Relaxed structures: MoSSe

Sheets with different numbers of (0001) layers were taken from layered MoSSe, stacked as in the bulk. Each sheet stands free in vacuum, and its atoms and in-plane lattice relaxed.

MoSSe (P3m1), relaxed in PBE+D3(BJ) (GPAW):
{"group": "P3m1", "cell": {"a": 3.21, "c": 24.767}, "sites": [["Mo", "1a", 0, 0, 0.1189], ["Mo", "1a", 0, 0, 0.6287], ["Mo", "1c", "2/3", "1/3", 0.3788], ["Mo", "1c", "2/3", "1/3", 0.8786], ["S", "1a", 0, 0, 0.4406], ["S", "1a", 0, 0, 0.9404], ["S", "1c", "2/3", "1/3", 0.057], ["S", "1c", "2/3", "1/3", 0.6905], ["Se", "1a", 0, 0, 0.3097], ["Se", "1a", 0, 0, 0.8095], ["Se", "1c", "2/3", "1/3", 0.1878], ["Se", "1c", "2/3", "1/3", 0.5596]]}

A sheet of MoSSe (P3m1), 1 layer, relaxed in PBE+D3(BJ) (GPAW):
3
Lattice="3.2152 0 0 -1.6076 2.7844 0 0 0 16.2419" pbc="T T F"
S 1.608 0.928 6.498
Mo 0 0 8.033
Se 1.608 0.928 9.743

A sheet of MoSSe (P3m1), 2 layers, relaxed in PBE+D3(BJ) (GPAW):
6
Lattice="3.2125 0 0 -1.6063 2.7821 0 0 0 22.5087" pbc="T T F"
S 1.606 0.927 6.486
Mo 0 0 8.02
Se 1.606 0.927 9.73
Se 0 0 12.779
Mo 1.606 0.927 14.489
S 0 0 16.024

A sheet of MoSSe (P3m1), 4 layers, relaxed in PBE+D3(BJ) (GPAW):
12
Lattice="3.211 0 0 -1.6055 2.7808 0 0 0 34.9004" pbc="T T F"
S 1.606 0.927 6.459
Mo 0 0 7.994
Se 1.606 0.927 9.705
Se 0 0 12.757
Mo 1.606 0.927 14.466
S 0 0 16
Se 1.606 0.927 18.976
Mo 0 0 20.685
S 1.606 0.927 22.218
Se 0 0 25.195
Mo 1.606 0.927 26.905
S 0 0 28.441
